Crystal record: Lu3InO4F4 (P1)

Lu3InO4F4 was derived from ScOF (P21/c) by replacing Sc by In, then replacing 75% of the In by Lu in an ordered pattern.

How was it computed?
r2SCAN: meta-GGA DFT (our DFT code), gave the structure
HSE06: hybrid DFT (our DFT code), at the r2SCAN geometry
PBEsol: plane-wave DFT (our DFT code), relaxed for itself

Computing times, on virtual CPUs of a shared AMD EPYC server
Method | k-points | One run
r2SCAN (our DFT code) | 5×5×5 | 2.8 min on 1 CPU
PBEsol (our DFT code) | 5×5×5 | 98 s on 1 CPU
TASK (GPAW) | 5×5×5 | not given
HSE06 (our DFT code) | 3×3×3 | 2 min on 1 CPU
r2SCAN50+SOC (our DFT code) | 3×3×3 | 9.7 min on 4 CPUs
One run is the wall time to compute the 12-atom cell from scratch, at fixed geometry with those k-points, plus any analysis of its bands, orbitals and charges, which differs between methods.

Where are the atoms?
The crystal is triclinic, P1 (No. 1), with a = 5.391 Å, b = 5.408 Å, c = 5.490 Å, α = 99.4°, β = 90.3°, γ = 90.1°. Its sites are O (0.751, 0.958, 0.987), (0.245, 0.046, 0.012), (0.255, 0.040, 0.510), (0.747, 0.964, 0.489); F (0.330, 0.564, 0.846), (0.680, 0.440, 0.158), (0.823, 0.445, 0.655), (0.169, 0.550, 0.345); Lu (0.472, 0.805, 0.215), (0.528, 0.199, 0.786), (0.025, 0.805, 0.713); In (0.976, 0.185, 0.283).

What does the calculation predict?
Property | r2SCAN | HSE06 | PBEsol
Band gap (eV) | 3.62 | 4.70 | 2.97
Formation energy (eV/atom) | −3.671 | n/a | −3.385
Volume per atom (Å³) | 13.16 | n/a | 13.09
Mean static permittivity | 10.2 | n/a | 10.9
Bulk modulus (GPa) | n/a | n/a | 134

In r2SCAN the gap is direct; the valence edge is mainly O p. r2SCAN50 typically makes a semiconductor's gap 2.2 eV too wide. The hybrid r2SCAN50+SOC in our DFT code disagrees on the band gap, giving 8.00 eV.

What is known of its stability?
At 0 K, r2SCAN finds no imaginary vibration at the zone centre. Its r2SCAN energy of mixing from InOF and LuOF in the P21/c structure is +13 meV/atom.